Computed properties of Bi2Sb4SeTe8 (Cm)

The starting structure is that of Sb2Te3 (R-3m), with 1/3 of the Sb replaced by Bi and 1/9 of the Te replaced by Se in one ordered arrangement.

Method
Structure relaxed by r2SCAN+D3(BJ) in the program VASP. Relaxed separately: PBE+D3(BJ) (VASP) and the machine-learned potential SevenNet-l3i5+D3(BJ).

Computing times, on virtual CPUs of a shared server
Method | k-points | One run
r2SCAN+D3(BJ) (VASP) | 6×6×3 | not given
r2SCAN+D3(BJ) (GPAW) | 6×6×3 | 96 min on 8 CPUs
PBE+D3(BJ) (VASP) | 6×6×3 | not given
r2SCAN+D4 (VASP) | 6×6×3 | not given
SevenNet-l3i5+D3(BJ) | n/a | under 1 s on 1 CPU
One run is the wall time to compute the 15-atom cell from scratch, at fixed geometry with those k-points, plus any analysis of its bands, orbitals and charges, which differs between methods.

Spin-orbit coupling is left out of the properties listed below, though the crystal holds Bi and Te.

Structure
The crystal is monoclinic (Cm). Its primitive cell in extended XYZ format, in Å:
15
Lattice="0 4.2918 0 -4.9828 -2.1459 9.9837 11.4279 0 0.1437" pbc="T T T"
Se 4.462 2.146 6.23
Sb 1.21 2.146 2.031
Sb 6.828 2.146 4.833
Sb -0.427 0 5.277
Sb 8.484 0 1.499
Te 2.529 0 9.623
Te 0.599 2.146 7.098
Te 6.397 2.146 10.12
Te 5.884 0 2.983
Te 3.847 2.146 0.648
Te 9.737 2.146 3.461
Te 2.181 0 3.864
Te -3.306 0 6.628
Bi 5.211 0 8.057
Bi -2.077 2.146 8.666

Properties
Property | Method and value
Band gap (eV) | r2SCAN+D3(BJ) gives 0.47, PBE+D3(BJ) gives 0.12
Formation energy (eV/atom) | r2SCAN+D3(BJ) gives −0.191, PBE+D3(BJ) gives −0.173, SevenNet-l3i5+D3(BJ) gives −0.192
Volume per atom (Å³) | r2SCAN+D3(BJ) gives 32.85, PBE+D3(BJ) gives 31.64, SevenNet-l3i5+D3(BJ) gives 31.58
Bulk modulus (GPa) | SevenNet-l3i5+D3(BJ) gives 38

In r2SCAN+D3(BJ) the gap is direct; the valence edge is mainly Te p; the conduction edge is mainly Sb p and Te s.

Stability
At 0 K, SevenNet-l3i5+D3(BJ) finds no imaginary vibration in a supercell of 60 atoms.